Relaxed structures: Sn

A uniaxial stress strained pure Sn along [001]. Positive strain is tensile. The atoms and the rest of the lattice relaxed, so that the only stress is the imposed one.

Sn (I41/amd), relaxed in LDA+SOC (our DFT code):
{"group": "I4_1/amd", "origin": 2, "cell": {"a": 5.769, "c": 3.143}, "sites": [["Sn", "4a", 0, 0.25, 0.875]]}

Sn (I41/amd), relaxed in SCAN (VASP):
{"group": "I4_1/amd", "origin": 2, "cell": {"a": 5.88, "c": 3.176}, "sites": [["Sn", "4a", 0, 0.25, 0.875]]}

Sn (I41/amd), relaxed in r2SCAN-L (VASP):
{"group": "I4_1/amd", "origin": 2, "cell": {"a": 5.9, "c": 3.23}, "sites": [["Sn", "4a", 0, 0.25, 0.875]]}

Sn (I41/amd), -1% uniaxial strain along [001], relaxed in r2SCAN (our DFT code):
{"group": "I4_1/amd", "origin": 2, "cell": {"a": 5.883, "c": 3.173}, "sites": [["Sn", "4a", 0, 0.25, 0.875]]}

Sn (I41/amd), -1% uniaxial strain along [001], relaxed in PBEsol (VASP):
{"group": "I4_1/amd", "origin": 2, "cell": {"a": 5.84, "c": 3.135}, "sites": [["Sn", "4a", 0, 0.25, 0.875]]}

Sn (I41/amd), -1% uniaxial strain along [001], relaxed in LDA+SOC (our DFT code):
{"group": "I4_1/amd", "origin": 2, "cell": {"a": 5.785, "c": 3.111}, "sites": [["Sn", "4a", 0, 0.25, 0.875]]}

Sn (I41/amd), -1% uniaxial strain along [001], relaxed in SCAN (VASP):
{"group": "I4_1/amd", "origin": 2, "cell": {"a": 5.896, "c": 3.144}, "sites": [["Sn", "4a", 0, 0.25, 0.875]]}

Sn (I41/amd), -1% uniaxial strain along [001], relaxed in r2SCAN-L (VASP):
{"group": "I4_1/amd", "origin": 2, "cell": {"a": 5.919, "c": 3.198}, "sites": [["Sn", "4a", 0, 0.25, 0.875]]}

Sn (I41/amd), -1% uniaxial strain along [001], relaxed in HSE06 (our DFT code):
{"group": "I4_1/amd", "origin": 2, "cell": {"a": 5.886, "c": 3.141}, "sites": [["Sn", "4a", 0, 0.25, 0.875]]}

Sn (I41/amd), -1% uniaxial strain along [001], relaxed in LDA (CP2K):
{"group": "I4_1/amd", "origin": 2, "cell": {"a": 5.763, "c": 3.121}, "sites": [["Sn", "4a", 0, 0.25, 0.875]]}

Sn (I41/amd), -0.5% uniaxial strain along [001], relaxed in r2SCAN (our DFT code):
{"group": "I4_1/amd", "origin": 2, "cell": {"a": 5.875, "c": 3.189}, "sites": [["Sn", "4a", 0, 0.25, 0.875]]}

Sn (I41/amd), -0.5% uniaxial strain along [001], relaxed in PBEsol (VASP):
{"group": "I4_1/amd", "origin": 2, "cell": {"a": 5.833, "c": 3.151}, "sites": [["Sn", "4a", 0, 0.25, 0.875]]}

Sn (I41/amd), -0.5% uniaxial strain along [001], relaxed in LDA+SOC (our DFT code):
{"group": "I4_1/amd", "origin": 2, "cell": {"a": 5.777, "c": 3.127}, "sites": [["Sn", "4a", 0, 0.25, 0.875]]}

Sn (I41/amd), -0.5% uniaxial strain along [001], relaxed in SCAN (VASP):
{"group": "I4_1/amd", "origin": 2, "cell": {"a": 5.888, "c": 3.16}, "sites": [["Sn", "4a", 0, 0.25, 0.875]]}

Sn (I41/amd), -0.5% uniaxial strain along [001], relaxed in r2SCAN-L (VASP):
{"group": "I4_1/amd", "origin": 2, "cell": {"a": 5.91, "c": 3.214}, "sites": [["Sn", "4a", 0, 0.25, 0.875]]}

Sn (I41/amd), -0.5% uniaxial strain along [001], relaxed in HSE06 (our DFT code):
{"group": "I4_1/amd", "origin": 2, "cell": {"a": 5.88, "c": 3.157}, "sites": [["Sn", "4a", 0, 0.25, 0.875]]}

Sn (I41/amd), -0.5% uniaxial strain along [001], relaxed in LDA (CP2K):
{"group": "I4_1/amd", "origin": 2, "cell": {"a": 5.755, "c": 3.137}, "sites": [["Sn", "4a", 0, 0.25, 0.875]]}

Sn (I41/amd), +0.5% uniaxial strain along [001], relaxed in r2SCAN (our DFT code):
{"group": "I4_1/amd", "origin": 2, "cell": {"a": 5.857, "c": 3.221}, "sites": [["Sn", "4a", 0, 0.25, 0.875]]}

Sn (I41/amd), +0.5% uniaxial strain along [001], relaxed in PBEsol (VASP):
{"group": "I4_1/amd", "origin": 2, "cell": {"a": 5.818, "c": 3.183}, "sites": [["Sn", "4a", 0, 0.25, 0.875]]}

Sn (I41/amd), +0.5% uniaxial strain along [001], relaxed in LDA+SOC (our DFT code):
{"group": "I4_1/amd", "origin": 2, "cell": {"a": 5.762, "c": 3.158}, "sites": [["Sn", "4a", 0, 0.25, 0.875]]}

Sn (I41/amd), +0.5% uniaxial strain along [001], relaxed in SCAN (VASP):
{"group": "I4_1/amd", "origin": 2, "cell": {"a": 5.872, "c": 3.192}, "sites": [["Sn", "4a", 0, 0.25, 0.875]]}

Sn (I41/amd), +0.5% uniaxial strain along [001], relaxed in r2SCAN-L (VASP):
{"group": "I4_1/amd", "origin": 2, "cell": {"a": 5.891, "c": 3.246}, "sites": [["Sn", "4a", 0, 0.25, 0.875]]}

Sn (I41/amd), +0.5% uniaxial strain along [001], relaxed in HSE06 (our DFT code):
{"group": "I4_1/amd", "origin": 2, "cell": {"a": 5.864, "c": 3.188}, "sites": [["Sn", "4a", 0, 0.25, 0.875]]}

Sn (I41/amd), +0.5% uniaxial strain along [001], relaxed in LDA (CP2K):
{"group": "I4_1/amd", "origin": 2, "cell": {"a": 5.741, "c": 3.168}, "sites": [["Sn", "4a", 0, 0.25, 0.875]]}

Sn (I41/amd), +1% uniaxial strain along [001], relaxed in r2SCAN (our DFT code):
{"group": "I4_1/amd", "origin": 2, "cell": {"a": 5.851, "c": 3.237}, "sites": [["Sn", "4a", 0, 0.25, 0.875]]}

Sn (I41/amd), +1% uniaxial strain along [001], relaxed in PBEsol (VASP):
{"group": "I4_1/amd", "origin": 2, "cell": {"a": 5.81, "c": 3.198}, "sites": [["Sn", "4a", 0, 0.25, 0.875]]}

Sn (I41/amd), +1% uniaxial strain along [001], relaxed in LDA+SOC (our DFT code):
{"group": "I4_1/amd", "origin": 2, "cell": {"a": 5.756, "c": 3.174}, "sites": [["Sn", "4a", 0, 0.25, 0.875]]}

Sn (I41/amd), +1% uniaxial strain along [001], relaxed in SCAN (VASP):
{"group": "I4_1/amd", "origin": 2, "cell": {"a": 5.864, "c": 3.208}, "sites": [["Sn", "4a", 0, 0.25, 0.875]]}

Sn (I41/amd), +1% uniaxial strain along [001], relaxed in r2SCAN-L (VASP):
{"group": "I4_1/amd", "origin": 2, "cell": {"a": 5.884, "c": 3.262}, "sites": [["Sn", "4a", 0, 0.25, 0.875]]}

Sn (I41/amd), +1% uniaxial strain along [001], relaxed in HSE06 (our DFT code):
{"group": "I4_1/amd", "origin": 2, "cell": {"a": 5.857, "c": 3.204}, "sites": [["Sn", "4a", 0, 0.25, 0.875]]}

Sn (I41/amd), +1% uniaxial strain along [001], relaxed in LDA (CP2K):
{"group": "I4_1/amd", "origin": 2, "cell": {"a": 5.736, "c": 3.184}, "sites": [["Sn", "4a", 0, 0.25, 0.875]]}

Sn (I41/amd), +1% uniaxial strain along [001], other dimensions held, relaxed in r2SCAN (our DFT code):
{"group": "I4_1/amd", "origin": 2, "cell": {"a": 5.866, "c": 3.237}, "sites": [["Sn", "4a", 0, 0.25, 0.875]]}

Sn (I41/amd), +1% uniaxial strain along [001], other dimensions held, relaxed in PBEsol (VASP):
{"group": "I4_1/amd", "origin": 2, "cell": {"a": 5.825, "c": 3.198}, "sites": [["Sn", "4a", 0, 0.25, 0.875]]}

Sn (I41/amd), +1% uniaxial strain along [001], other dimensions held, relaxed in LDA+SOC (our DFT code):
{"group": "I4_1/amd", "origin": 2, "cell": {"a": 5.769, "c": 3.174}, "sites": [["Sn", "4a", 0, 0.25, 0.875]]}

Sn (I41/amd), +1% uniaxial strain along [001], other dimensions held, relaxed in SCAN (VASP):
{"group": "I4_1/amd", "origin": 2, "cell": {"a": 5.88, "c": 3.208}, "sites": [["Sn", "4a", 0, 0.25, 0.875]]}

Sn (I41/amd), +1% uniaxial strain along [001], other dimensions held, relaxed in r2SCAN-L (VASP):
{"group": "I4_1/amd", "origin": 2, "cell": {"a": 5.9, "c": 3.262}, "sites": [["Sn", "4a", 0, 0.25, 0.875]]}

Sn (I41/amd), +1% uniaxial strain along [001], other dimensions held, relaxed in HSE06 (our DFT code):
{"group": "I4_1/amd", "origin": 2, "cell": {"a": 5.871, "c": 3.204}, "sites": [["Sn", "4a", 0, 0.25, 0.875]]}

Sn (I41/amd), +1% uniaxial strain along [001], other dimensions held, relaxed in LDA (CP2K):
{"group": "I4_1/amd", "origin": 2, "cell": {"a": 5.748, "c": 3.184}, "sites": [["Sn", "4a", 0, 0.25, 0.875]]}
